Relaxed structures: In5AsSb4

One point defect at a time was put into In5AsSb4: Sb vacancy (site 1 of 4); In-on-Sb antisite (site 2 of 4); In-on-Sb antisite (site 3 of 4). The perfect cell has 30 atoms. Its lattice was held, and the atoms relaxed.

In5AsSb4 (Cm), relaxed in r2SCAN+rVV10:
{"group": "Cm", "cell": {"a": 15.075, "b": 4.564, "c": 11.133, "beta": 119.7}, "sites": [["As", "2a", 0.202, 0, 0.052], ["In", "2a", 0.0108, 0, 0.0012], ["In", "2a", 0.0971, 0.5, 0.4023], ["In", "2a", 0.2025, 0, 0.8146], ["In", "2a", 0.2919, 0.5, 0.1849], ["In", "2a", 0.3971, 0, 0.5966], ["Sb", "2a", 0.102, 0.5, 0.6582], ["Sb", "2a", 0.2964, 0.5, 0.4415], ["Sb", "2a", 0.4028, 0, 0.853], ["Sb", "2a", 0.4974, 0.5, 0.2458]]}

A neutral Sb vacancy (site 1 of 4) in In5AsSb4 (Cm), 30-atom cell, relaxed in r2SCAN:
29
Lattice="-7.5818 6.8779 0.0121 7.5818 6.8779 -0.0121 5.5296 0 -9.7353" pbc="T T T"
In 5.414 4.585 -9.712
Sb 6.252 2.264 -8.291
Sb 6.252 6.906 -8.291
Sb 6.164 11.463 -8.289
In 9.096 6.937 -7.912
In 1.514 9.111 -7.9
In 1.441 4.585 -7.838
Sb 1.97 11.463 -6.383
Sb 2.327 2.342 -6.335
Sb 2.327 6.828 -6.335
In 4.757 11.463 -5.819
In 5.191 2.515 -5.623
In 5.191 6.656 -5.623
In 7.458 4.585 -4.34
Sb -2.006 6.857 -4.309
Sb 5.576 9.191 -4.321
In 0.811 2.244 -3.923
In 0.811 6.927 -3.923
Sb 1.248 9.369 -2.574
Sb 1.248 13.557 -2.574
Sb 1.393 4.585 -2.419
In -3.508 6.767 -1.891
In 4.074 9.281 -1.903
In 3.981 4.585 -1.357
As -2.78 4.585 -0.455
As 4.83 6.969 -0.543
As -2.752 9.079 -0.531
In 7.483 6.877 -0.087
In -0.099 9.171 -0.075

A neutral Sb vacancy (site 1 of 4) in In5AsSb4 (Cm), 30-atom cell, relaxed in PBEsol:
29
Lattice="-7.5398 6.8483 0.015 7.5398 6.8483 -0.015 5.5029 0 -9.676" pbc="T T T"
In 5.393 4.566 -9.651
Sb 6.222 2.255 -8.235
Sb 6.222 6.876 -8.235
Sb 6.126 11.414 -8.235
In 9.053 6.905 -7.868
In 1.513 9.075 -7.853
In 1.431 4.566 -7.779
Sb 2.33 2.33 -6.296
Sb 2.33 6.801 -6.296
Sb 1.95 11.414 -6.332
In 4.726 11.414 -5.777
In 5.174 2.527 -5.578
In 5.174 6.605 -5.578
In 7.388 4.566 -4.318
Sb -1.993 6.836 -4.286
Sb 5.547 9.143 -4.301
In 0.811 2.226 -3.901
In 0.811 6.905 -3.901
Sb 1.238 9.348 -2.569
Sb 1.238 13.479 -2.569
Sb 1.377 4.566 -2.41
In -3.488 6.732 -1.879
In 4.052 9.247 -1.894
In 3.964 4.566 -1.364
As 4.804 6.947 -0.547
As -2.736 9.033 -0.532
As -2.766 4.566 -0.443
In 7.444 6.849 -0.092
In -0.096 9.131 -0.076

A neutral Sb vacancy (site 1 of 4) in In5AsSb4 (Cm), 30-atom cell, relaxed in r2SCAN+rVV10:
29
Lattice="-7.5377 6.8466 0.0129 7.5377 6.8466 -0.0129 5.4986 0 -9.6799" pbc="T T T"
In 5.394 4.564 -9.651
Sb 6.218 2.252 -8.23
Sb 6.218 6.876 -8.23
Sb 6.119 11.411 -8.242
In 9.051 6.903 -7.872
In 1.513 9.073 -7.859
In 1.426 4.564 -7.79
Sb 2.326 2.332 -6.301
Sb 2.326 6.797 -6.301
Sb 1.942 11.411 -6.333
In 4.718 11.411 -5.783
In 5.166 2.525 -5.568
In 5.166 6.604 -5.568
In 7.374 4.564 -4.313
Sb -1.994 6.829 -4.288
Sb 5.544 9.147 -4.301
In 0.81 2.229 -3.905
In 0.81 6.899 -3.905
Sb 1.238 9.338 -2.566
Sb 1.238 13.484 -2.566
Sb 1.388 4.564 -2.412
In -3.487 6.73 -1.88
In 4.051 9.246 -1.893
In 3.977 4.564 -1.38
As 4.802 6.941 -0.553
As -2.735 9.034 -0.54
As -2.759 4.564 -0.446
In 7.441 6.852 -0.089
In -0.097 9.123 -0.076

A neutral In-on-Sb antisite (site 2 of 4) in In5AsSb4 (Cm), 30-atom cell, relaxed in r2SCAN:
30
Lattice="-7.5818 6.8779 0.0121 7.5818 6.8779 -0.0121 5.5296 0 -9.7353" pbc="T T T"
Sb 6.188 2.249 -8.304
Sb 6.188 6.921 -8.304
In 6.265 11.463 -8.286
In 1.411 4.585 -7.949
In 9.011 6.892 -7.914
In 1.429 9.156 -7.902
Sb 2.132 2.303 -6.403
Sb 2.132 6.867 -6.403
Sb 2.071 11.463 -6.389
In 4.853 11.463 -5.883
In 4.882 2.269 -5.79
In 4.882 6.901 -5.79
Sb 5.521 4.585 -4.307
Sb -2.054 6.843 -4.287
Sb 5.527 9.206 -4.299
In 0.749 2.3 -3.932
In 0.749 6.871 -3.932
In 0.733 11.463 -3.901
Sb 1.414 4.585 -2.405
Sb -6.195 6.874 -2.378
Sb 1.387 9.174 -2.39
In 4.18 4.585 -1.804
In -3.414 6.845 -1.789
In 4.168 9.203 -1.801
As -2.714 4.585 -0.483
As 4.767 6.89 -0.518
As -2.815 9.158 -0.506
In -0.105 4.585 -0.02
In 7.372 6.817 -0.035
In -0.21 9.231 -0.023

A neutral In-on-Sb antisite (site 2 of 4) in In5AsSb4 (Cm), 30-atom cell, relaxed in PBEsol:
30
Lattice="-7.5398 6.8483 0.015 7.5398 6.8483 -0.015 5.5029 0 -9.676" pbc="T T T"
Sb 6.157 2.24 -8.257
Sb 6.157 6.891 -8.257
In 6.222 11.414 -8.25
In 1.407 4.566 -7.872
In 8.964 6.861 -7.875
In 1.424 9.118 -7.86
Sb 2.123 2.287 -6.363
Sb 2.123 6.844 -6.363
Sb 2.075 11.414 -6.361
In 4.862 2.261 -5.754
In 4.862 6.87 -5.754
In 4.84 11.414 -5.828
Sb 5.495 4.566 -4.284
Sb -2.042 6.814 -4.255
Sb 5.498 9.165 -4.27
In 0.747 2.294 -3.907
In 0.747 6.837 -3.907
In 0.742 11.414 -3.881
Sb 1.407 4.566 -2.385
Sb -6.159 6.846 -2.366
Sb 1.381 9.133 -2.381
In 4.162 4.566 -1.789
In -3.398 6.815 -1.768
In 4.141 9.164 -1.783
As -2.721 4.566 -0.474
As 4.741 6.861 -0.523
As -2.799 9.118 -0.508
In -0.118 4.566 -0.017
In 7.331 6.796 -0.046
In -0.209 9.184 -0.031

A neutral In-on-Sb antisite (site 2 of 4) in In5AsSb4 (Cm), 30-atom cell, relaxed in r2SCAN+rVV10:
30
Lattice="-7.5377 6.8466 0.0129 7.5377 6.8466 -0.0129 5.4986 0 -9.6799" pbc="T T T"
Sb 6.151 2.231 -8.258
Sb 6.151 6.898 -8.258
In 6.235 11.411 -8.237
In 1.407 4.564 -7.907
In 8.958 6.862 -7.87
In 1.42 9.113 -7.857
Sb 2.124 2.294 -6.369
Sb 2.124 6.834 -6.369
Sb 2.056 11.411 -6.355
In 4.825 11.411 -5.855
In 4.858 2.257 -5.753
In 4.858 6.872 -5.753
Sb 5.489 4.564 -4.281
Sb -2.044 6.807 -4.259
Sb 5.494 9.168 -4.272
In 0.746 2.289 -3.912
In 0.746 6.839 -3.912
In 0.731 11.411 -3.878
Sb 1.407 4.564 -2.392
Sb -6.16 6.844 -2.362
Sb 1.378 9.132 -2.375
In 4.156 4.564 -1.793
In -3.394 6.811 -1.774
In 4.143 9.164 -1.786
As -2.691 4.564 -0.48
As 4.733 6.86 -0.52
As -2.805 9.116 -0.507
In -0.097 4.564 -0.015
In 7.323 6.778 -0.037
In -0.215 9.197 -0.024

A neutral In-on-Sb antisite (site 3 of 4) in In5AsSb4 (Cm), 30-atom cell, relaxed in r2SCAN:
30
Lattice="-7.5818 6.8779 0.0121 7.5818 6.8779 -0.0121 5.5296 0 -9.7353" pbc="T T T"
Sb 6.207 2.328 -8.3
Sb 6.207 6.843 -8.3
Sb 6.168 11.463 -8.308
In 9.033 6.868 -7.959
In 1.401 4.585 -7.91
In 1.451 9.18 -7.947
Sb 2.078 2.292 -6.412
Sb 2.078 6.878 -6.412
Sb 2.102 11.463 -6.407
In 4.842 2.326 -5.816
In 4.842 6.845 -5.816
In 4.86 11.463 -5.8
Sb 5.54 4.585 -4.276
Sb -2.07 6.895 -4.303
Sb 5.512 9.154 -4.315
In 0.723 2.343 -3.92
In 0.723 6.827 -3.92
In 0.755 11.463 -3.925
In 1.424 4.585 -2.355
Sb -6.179 6.903 -2.393
Sb 1.402 9.145 -2.405
In 4.122 4.585 -1.774
In -3.398 6.881 -1.783
In 4.184 9.167 -1.796
As -2.802 4.585 -0.479
As 4.857 6.892 -0.511
As -2.725 9.157 -0.499
In -0.18 4.585 -0.068
In 7.463 6.906 -0.013
In -0.118 9.142 0

A neutral In-on-Sb antisite (site 3 of 4) in In5AsSb4 (Cm), 30-atom cell, relaxed in PBEsol:
30
Lattice="-7.5398 6.8483 0.015 7.5398 6.8483 -0.015 5.5029 0 -9.676" pbc="T T T"
Sb 6.177 2.316 -8.251
Sb 6.177 6.815 -8.251
Sb 6.136 11.414 -8.26
In 1.396 4.566 -7.865
In 8.985 6.834 -7.913
In 1.445 9.146 -7.898
Sb 2.074 2.283 -6.38
Sb 2.074 6.848 -6.38
Sb 2.09 11.414 -6.363
In 4.82 2.319 -5.78
In 4.82 6.812 -5.78
In 4.834 11.414 -5.762
Sb -2.063 6.865 -4.273
Sb 5.477 9.114 -4.288
Sb 5.504 4.566 -4.245
In 0.714 2.33 -3.915
In 0.714 6.801 -3.915
In 0.752 11.414 -3.894
Sb 1.397 0.036 -2.389
Sb 1.397 9.095 -2.389
In 1.419 4.566 -2.342
In -3.375 6.852 -1.763
In 4.165 9.127 -1.778
In 4.111 4.566 -1.749
As -2.781 4.566 -0.481
As 4.828 6.86 -0.514
As -2.712 9.119 -0.499
In -0.175 4.566 -0.053
In 7.421 6.875 -0.015
In -0.119 9.104 0

A neutral In-on-Sb antisite (site 3 of 4) in In5AsSb4 (Cm), 30-atom cell, relaxed in r2SCAN+rVV10:
30
Lattice="-7.5377 6.8466 0.0129 7.5377 6.8466 -0.0129 5.4986 0 -9.6799" pbc="T T T"
Sb 6.174 2.318 -8.254
Sb 6.174 6.811 -8.254
Sb 6.129 11.411 -8.258
In 1.393 4.564 -7.867
In 8.984 6.835 -7.917
In 1.447 9.14 -7.904
Sb 2.059 2.28 -6.378
Sb 2.059 6.849 -6.378
Sb 2.09 11.411 -6.37
In 4.807 2.314 -5.785
In 4.807 6.815 -5.785
In 4.835 11.411 -5.755
Sb 5.492 4.564 -4.251
Sb -2.05 6.869 -4.277
Sb 5.488 9.107 -4.29
In 0.73 2.332 -3.885
In 0.73 6.796 -3.885
In 0.744 11.411 -3.901
In 1.416 4.564 -2.357
Sb -6.143 6.864 -2.381
Sb 1.395 9.111 -2.394
In 4.096 4.564 -1.751
In -3.377 6.849 -1.776
In 4.16 9.127 -1.789
As -2.78 4.564 -0.482
As 4.828 6.862 -0.514
As -2.71 9.114 -0.501
In -0.172 4.564 -0.064
In 7.422 6.874 -0.015
In -0.116 9.102 -0.002
